Crystal record: Tb2Fe2In (C2/c)

The starting structure is that of Ca2Pd2Ga (C2/c), with Ca replaced by Tb, Pd replaced by Fe, and Ga replaced by In.

Method
VASP relaxed the atoms and the lattice in PBE, with PBE PAW potentials (Fe_pv, In_d, Tb_3), a 520 eV cutoff, Gaussian smearing of 0.1 eV and 6×6×4 k-points along the computed cell's own vectors. The spins are collinear and spin–orbit coupling is left out, so no moment has an orbital part. An atom's moment is the part within a sphere round it, so the atoms' moments needn't add up to the cell's. In a test, such moments on V to Ni lay typically 0.2 to 0.4 μB from measured ordered moments. In a test, a search of spin orders like the one below ended with antiparallel spins for three in four known antiferromagnets, and with parallel ones for seven in eight ferromagnets.

Computing times, on virtual CPUs of a shared Intel Xeon server
Method | k-points | Work | Runs | Total CPU time
PBE (VASP) | 6×6×4 | 1 cell of 10 atoms, relaxed | 7 | 8.9 h
A total includes any relaxation, mostly from another method's geometry, and further runs for band edges, spin states, other properties or references, whose cells and meshes can differ.

The 4f electrons of Tb are frozen in the core, as in Tb³⁺, so no computed moment includes theirs. By Hund's rules the free ion has 9 μB, from spin and orbit together, and a crystal's field can lower that. The PBE formation energy is against the pure elements, each relaxed by the same method, and has no fitted corrections. In a test on known compounds, such values lay typically 0.05 eV per atom from measured enthalpies, and over 0.18 in one case of ten. It doesn't show whether the crystal is stable against other compounds.

Results
Property | Method and value
Net spin moment of the 10-atom cell, without the 4f electrons of Tb | PBE gives 5.17 μB
Formation energy | PBE gives −0.105 eV/atom
Volume | PBE gives 20.78 Å³ per atom

In PBE the state given has parallel spins, and no gap or one of under 0.1 eV. Its spins started with sizes of 3 μB on Fe. The crystal was first relaxed from a start with parallel spins, and two other patterns of signs were then tried at that geometry. The first state is the one given. The nearest other had antiparallel spins that cancel, and lay 2 meV per atom of Fe above it. So small a difference leaves the true order open. The relaxation kept the symmetry of the atoms and their starting spins. Any distortions of under 0.02 Å were then averaged out.

Structure
The crystal is monoclinic, C2/c (No. 15), with a = 9.752 Å, b = 5.565 Å, c = 7.919 Å, β = 104.7°. These and the sites are of the conventional cell, and the computed one has 10 atoms.

Element | Site | Position | Spin moment in PBE, without the 4f electrons of Tb (μB)
Fe | 8f | 0.1528, 0.1564, 0.5018 | 1.59
In | 4e | 0, 0.1509, 3/4 | −0.05
Tb | 8f | 0.1475, 0.3518, 0.1467 | −0.22